Relaxed structures: LaZnF5

One point defect at a time was put into LaZnF5: F vacancy (site 1 of 3); Zn vacancy; Zn interstitial. The perfect cell has 28 atoms. Its lattice was held, and the atoms relaxed.

LaZnF5 (C2/c), relaxed in HSE06:
{"group": "C2/c", "cell": {"a": 9.339, "b": 6.806, "c": 7.986, "beta": 115.17}, "sites": [["F", "4e", 0, 0.0908, 0.25], ["F", "8f", 0.0081, 0.3056, 0.9685], ["F", "8f", 0.2316, 0.0188, 0.6178], ["La", "4e", 0, 0.4444, 0.25], ["Zn", "4a", 0, 0, 0]]}

A neutral F vacancy (site 1 of 3) in LaZnF5 (C2/c), 28-atom cell, spin-polarized, relaxed in HSE06:
27
Lattice="0 -6.8058 0 -1.2983 3.4029 -7.2236 9.339 0 -0.0321" pbc="T T T"
Zn 3.297 -0.009 -7.09
F 3.167 -2.104 -7.006
F 7.835 1.327 -7.049
F 0.473 -3.562 -6.39
F 5.099 -0.132 -6.318
La 2.528 -3.776 -5.43
F 7.198 -2.779 -5.446
La 7.198 -0.379 -5.446
F 4.584 -3.562 -4.47
F -0.042 -0.132 -4.542
F 1.889 -2.104 -3.854
Zn 1.759 -0.009 -3.77
F 6.561 1.327 -3.842
Zn 6.341 -3.398 -3.605
F 1.514 -4.725 -3.43
F 6.173 -1.321 -3.401
F 3.49 0.157 -2.859
F 8.112 -3.266 -2.777
F 0.869 -0.615 -1.858
F 5.486 -4.018 -1.778
La 0.84 -3.01 -1.818
La 5.515 0.393 -1.818
F 7.582 0.137 -0.891
F 2.865 -3.246 -0.777
F 0.182 -4.724 -0.235
F 4.841 -1.322 -0.206
Zn 0.014 0.005 -0.031

A neutral F vacancy (site 1 of 3) in LaZnF5 (C2/c), 28-atom cell, spin-polarized, relaxed in PBEsol:
27
Lattice="0 -6.7612 0 -1.2923 3.3806 -7.1764 9.287 0 -0.0303" pbc="T T T"
F 3.137 -2.095 -6.955
Zn 3.273 -0.012 -7.037
F 7.783 1.32 -7.003
F 0.474 -3.548 -6.35
F 5.061 -0.143 -6.255
La 2.513 -3.767 -5.394
F 7.157 -2.769 -5.409
La 7.157 -0.379 -5.409
F -0.035 -0.143 -4.532
F 4.553 -3.548 -4.437
F 1.89 -2.095 -3.833
Zn 1.753 -0.012 -3.75
F 6.531 1.32 -3.814
Zn 6.302 -3.375 -3.577
F 1.488 -4.695 -3.409
F 6.132 -1.31 -3.378
F 3.469 0.171 -2.832
F 8.062 -3.236 -2.746
F 0.866 -0.602 -1.857
F 5.454 -3.983 -1.754
La 0.834 -2.986 -1.809
La 5.485 0.394 -1.802
F 7.544 0.145 -0.895
F 2.85 -3.209 -0.779
F 0.187 -4.691 -0.233
F 4.831 -1.315 -0.202
Zn 0.017 0.006 -0.034

A neutral F vacancy (site 1 of 3) in LaZnF5 (C2/c), 28-atom cell, spin-polarized, relaxed in r2SCAN:
27
Lattice="0 -6.7605 0 -1.2943 3.3803 -7.2041 9.3291 0 -0.0355" pbc="T T T"
Zn 3.29 -0.011 -7.059
F 3.153 -2.084 -6.986
F 7.821 1.332 -7.035
F 0.471 -3.545 -6.376
F 5.084 -0.142 -6.296
La 2.528 -3.781 -5.416
F 7.192 -2.793 -5.434
La 7.192 -0.385 -5.434
F 4.585 -3.545 -4.457
F -0.028 -0.142 -4.537
F 1.902 -2.084 -3.847
Zn 1.765 -0.011 -3.774
F 6.564 1.332 -3.834
Zn 6.332 -3.375 -3.594
F 1.496 -4.71 -3.414
F 6.157 -1.321 -3.397
F 3.484 0.163 -2.865
F 8.092 -3.233 -2.764
F 0.875 -0.578 -1.861
F 5.475 -3.959 -1.767
La 0.841 -2.981 -1.816
La 5.509 0.399 -1.813
F 7.587 0.147 -0.9
F 2.866 -3.217 -0.763
F 0.193 -4.701 -0.232
F 4.854 -1.33 -0.215
Zn 0.018 0.005 -0.035

A neutral Zn vacancy in LaZnF5 (C2/c), 28-atom cell, spin-polarized, relaxed in HSE06:
{"group": "P-1", "cell": {"a": 6.806, "b": 8.09, "c": 9.339, "alpha": 99.06, "beta": 90.0, "gamma": 114.87}, "sites": [["F", "2i", 0.0902, 0.5337, 0.7748], ["F", "2i", 0.1308, 0.9388, 0.214], ["F", "2i", 0.1735, 0.3883, 0.4137], ["F", "2i", 0.2017, 0.2829, 0.1314], ["F", "2i", 0.2053, 0.0174, 0.5371], ["F", "2i", 0.2826, 0.7334, 0.3624], ["F", "2i", 0.3094, 0.6127, 0.0791], ["F", "2i", 0.3499, 0.0093, 0.9218], ["F", "2i", 0.4313, 0.4569, 0.7342], ["F", "2i", 0.4489, 0.8434, 0.6415], ["La", "2i", 0.0715, 0.2424, 0.6408], ["La", "2i", 0.4741, 0.7817, 0.8678], ["Zn", "1f", 0.5, 0, 0.5], ["Zn", "2i", 0.2378, 0.503, 0.2466]]}

A neutral Zn vacancy in LaZnF5 (C2/c), 28-atom cell, spin-polarized, relaxed in PBEsol:
{"group": "P-1", "cell": {"a": 6.761, "b": 8.037, "c": 9.287, "alpha": 99.08, "beta": 90.0, "gamma": 114.87}, "sites": [["F", "2i", 0.0815, 0.534, 0.7729], ["F", "2i", 0.0994, 0.9186, 0.2096], ["F", "2i", 0.1743, 0.3932, 0.4216], ["F", "2i", 0.2081, 0.0192, 0.5373], ["F", "2i", 0.2155, 0.2743, 0.1372], ["F", "2i", 0.2936, 0.7433, 0.3669], ["F", "2i", 0.3143, 0.6122, 0.074], ["F", "2i", 0.3444, 0.0071, 0.9255], ["F", "2i", 0.4272, 0.4567, 0.731], ["F", "2i", 0.4594, 0.8542, 0.6478], ["La", "2i", 0.0727, 0.2489, 0.6314], ["La", "2i", 0.4569, 0.7707, 0.8756], ["Zn", "1f", 0.5, 0, 0.5], ["Zn", "2i", 0.2442, 0.503, 0.2468]]}

A neutral Zn vacancy in LaZnF5 (C2/c), 28-atom cell, spin-polarized, relaxed in r2SCAN:
{"group": "P-1", "cell": {"a": 6.761, "b": 8.062, "c": 9.329, "alpha": 99.04, "beta": 90.0, "gamma": 114.79}, "sites": [["F", "2i", 0.0249, 0.4575, 0.7321], ["F", "2i", 0.0806, 0.2784, 0.1346], ["F", "2i", 0.1882, 0.9817, 0.4625], ["F", "2i", 0.1976, 0.0525, 0.7839], ["F", "2i", 0.222, 0.3938, 0.4198], ["F", "2i", 0.2982, 0.6131, 0.0751], ["F", "2i", 0.3394, 0.9898, 0.0813], ["F", "2i", 0.3984, 0.8406, 0.6373], ["F", "2i", 0.4457, 0.5304, 0.7747], ["F", "2i", 0.4484, 0.7434, 0.3611], ["La", "2i", 0.1737, 0.2435, 0.6395], ["La", "2i", 0.3039, 0.7821, 0.8684], ["Zn", "1f", 0.5, 0, 0.5], ["Zn", "2i", 0.2649, 0.5049, 0.2464]]}

A neutral Zn interstitial in LaZnF5 (C2/c), 28-atom cell, relaxed in HSE06:
29
Lattice="0 -6.8058 0 -1.2983 3.4029 -7.2236 9.339 0 -0.0321" pbc="T T T"
F 5.378 -0.325 -7.2
Zn 3.385 -0.109 -7.089
F 1.512 0.813 -7.081
F 3.227 -2.171 -6.947
F 0.237 -3.627 -6.381
La 2.395 -4.029 -5.658
F 7.047 -2.544 -5.608
La 7.306 -0.173 -5.56
F 3.107 0.408 -5.183
F 4.446 -3.688 -4.609
F 0.068 -0.05 -4.625
F 5.56 -0.86 -4.068
F 1.953 -2.214 -4.027
F 6.648 1.395 -3.858
Zn 6 -2.931 -3.77
Zn 1.773 -0.168 -3.638
F 1.85 -4.916 -3.418
F -0.414 -3.525 -2.469
F 3.332 -0.431 -2.385
La 5.382 0.499 -2.021
F 0.815 -0.772 -1.903
La 1.652 -3.112 -1.802
Zn 7.259 -2.761 -1.768
F 4.072 -4.121 -1.719
F 7.518 0.275 -1.156
F 5.083 -1.371 -0.301
Zn 9.244 -6.704 -0.22
F 0.525 -4.657 -0.213
F 8.74 -2.01 -0.098

A neutral Zn interstitial in LaZnF5 (C2/c), 28-atom cell, relaxed in PBEsol:
29
Lattice="0 -6.7612 0 -1.2923 3.3806 -7.1764 9.287 0 -0.0303" pbc="T T T"
F 5.352 -0.353 -7.12
Zn 3.367 -0.087 -7.065
F 1.495 0.817 -7.021
F 3.199 -2.153 -6.911
F 0.233 -3.608 -6.344
La 2.385 -3.999 -5.617
F 7.017 -2.548 -5.553
La 7.26 -0.189 -5.513
F 3.116 0.409 -5.143
F 4.425 -3.648 -4.581
F 0.067 -0.039 -4.601
F 1.936 -2.194 -4.012
F 5.559 -0.873 -3.993
F 6.588 1.413 -3.853
Zn 5.984 -2.963 -3.698
Zn 1.773 -0.159 -3.623
F 1.85 -4.876 -3.389
F -0.413 -3.504 -2.506
F 3.314 -0.445 -2.358
La 5.345 0.512 -1.999
F 0.795 -0.753 -1.898
La 1.623 -3.071 -1.787
F 4.036 -4.077 -1.728
Zn 7.224 -2.742 -1.727
F 7.471 0.267 -1.152
F 5.07 -1.361 -0.305
Zn 9.187 -6.656 -0.216
F 0.503 -4.621 -0.214
F 8.682 -2.024 -0.138

A neutral Zn interstitial in LaZnF5 (C2/c), 28-atom cell, relaxed in r2SCAN:
29
Lattice="0 -6.7605 0 -1.2943 3.3803 -7.2041 9.3291 0 -0.0355" pbc="T T T"
F 5.392 -0.348 -7.196
Zn 3.416 -0.116 -7.053
F 1.539 0.755 -7.004
F 3.215 -2.165 -6.923
F 0.221 -3.658 -6.43
La 2.381 -4.015 -5.619
F 7.05 -2.548 -5.599
La 7.298 -0.16 -5.554
F 3.152 0.385 -5.12
F 4.435 -3.626 -4.561
F 0.087 0.051 -4.637
F 1.879 -2.178 -4.063
F 5.527 -0.861 -4.088
F 6.602 1.421 -3.855
Zn 6.017 -2.918 -3.733
Zn 1.774 -0.154 -3.634
F 1.923 -4.887 -3.345
F -0.37 -3.518 -2.49
F 3.291 -0.609 -2.332
La 5.335 0.469 -2.024
F 0.75 -0.696 -1.94
La 1.68 -3.016 -1.785
Zn 7.307 -2.72 -1.778
F 4.096 -4.082 -1.714
F 7.476 0.301 -1.156
F 5.092 -1.391 -0.269
Zn 9.212 -6.62 -0.248
F 0.526 -4.611 -0.203
F 8.711 -2.004 -0.185
